Relaxed structures: GaNbO4

Biaxial strain was applied to GaNbO4 in the (010) plane. Positive strain is tensile. The atoms and the rest of the lattice relaxed, so that the only stress is the imposed one.

GaNbO4 (C2/m), -0.75% biaxial strain in the (010) plane, relaxed in PBEsol (VASP):
{"group": "C2/m", "cell": {"a": 12.443, "b": 3.812, "c": 6.563, "beta": 107.95}, "sites": [["Ga", "4i", 0.1979, 0.5, 0.8153], ["Nb", "4i", 0.1039, 0.5, 0.2291], ["O", "4i", 0.0545, 0.5, 0.8665], ["O", "4i", 0.1369, 0, 0.2015], ["O", "4i", 0.1377, 0.5, 0.5154], ["O", "4i", 0.241, 0, 0.8539]]}

GaNbO4 (C2/m), +0.75% biaxial strain in the (010) plane, relaxed in PBEsol (VASP):
{"group": "C2/m", "cell": {"a": 12.631, "b": 3.766, "c": 6.663, "beta": 107.95}, "sites": [["Ga", "4i", 0.1954, 0.5, 0.8136], ["Nb", "4i", 0.103, 0.5, 0.2304], ["O", "4i", 0.0537, 0.5, 0.8659], ["O", "4i", 0.1371, 0.5, 0.5136], ["O", "4i", 0.1378, 0, 0.2015], ["O", "4i", 0.2423, 0, 0.8542]]}

GaNbO4 (C2/m), +1.5% biaxial strain in the (010) plane, relaxed in PBEsol (VASP):
{"group": "C2/m", "cell": {"a": 12.725, "b": 3.743, "c": 6.712, "beta": 107.95}, "sites": [["Ga", "4i", 0.1941, 0.5, 0.8128], ["Nb", "4i", 0.1025, 0.5, 0.2312], ["O", "4i", 0.0533, 0.5, 0.8653], ["O", "4i", 0.1366, 0.5, 0.5129], ["O", "4i", 0.138, 0, 0.2015], ["O", "4i", 0.2428, 0, 0.8541]]}

GaNbO4 (C2/m), +1.5% biaxial strain in the (010) plane, other dimensions held, relaxed in PBEsol (VASP):
{"group": "C2/m", "cell": {"a": 12.725, "b": 3.789, "c": 6.712, "beta": 107.95}, "sites": [["Ga", "4i", 0.1953, 0.5, 0.8133], ["Nb", "4i", 0.1029, 0.5, 0.2307], ["O", "4i", 0.0531, 0.5, 0.8645], ["O", "4i", 0.1375, 0, 0.2021], ["O", "4i", 0.1378, 0.5, 0.5127], ["O", "4i", 0.2431, 0, 0.8552]]}
